Computed properties of La2Mo2Al2C (C2/m)

This crystal was derived from La2Fe2Al2C (C2/m) by replacing Fe by Mo.

We optimised the atoms and lattice with plane-wave r2SCAN in VASP, keeping the symmetry. For comparison we relaxed it with PBEsol (VASP) and the machine-learned potential MACE-MPA-0.

Computing times, on virtual CPUs of a shared Intel Xeon server
Method | k-points | One run
r2SCAN (VASP) | 11×11×7 | 4.5 min on 16 CPUs
PBEsol (VASP) | 11×11×7 | 3.3 min on 12 CPUs
MS0 (VASP) | 11×11×7 | 9.7 min on 8 CPUs
MACE-MPA-0 | n/a | under 1 s on 1 CPU
One run is the wall time to compute the 7-atom cell from scratch, at fixed geometry with those k-points, plus any analysis of its bands, orbitals and charges, which differs between methods.

The cell's proportions changed by 39% as it relaxed. The formation energy's elemental references include diamond-cubic C. The density of states is a broadened average over interpolated bands, and can be 20% or more from the value at the Fermi level itself.

Method | Formation energy (eV/atom) | Volume per atom (Å³) | Bulk modulus (GPa) | Density of states at E_F (states/eV per atom)
r2SCAN | −0.277 | 20.78 | n/a | 0.68
PBEsol | −0.199 | 20.04 | n/a | 0.74
MACE-MPA-0 | −0.251 | 20.18 | 90 | n/a

It has no band gap in r2SCAN.

At 0 K, MACE-MPA-0 finds no imaginary vibration in a supercell of 56 atoms.

data_La2Mo2Al2C
_symmetry_space_group_name_H-M 'C2/m'
_symmetry_Int_Tables_number 12
_cell_length_a 11.612
_cell_length_b 3.808
_cell_length_c 7.949
_cell_angle_alpha 90
_cell_angle_beta 124.15
_cell_angle_gamma 90
loop_
_atom_site_label
_atom_site_fract_x
_atom_site_fract_y
_atom_site_fract_z
C1 0 0 0
Al1 0.1317 0 0.6707
Mo1 0.1998 0 0.0617
La1 0.5736 0 0.2823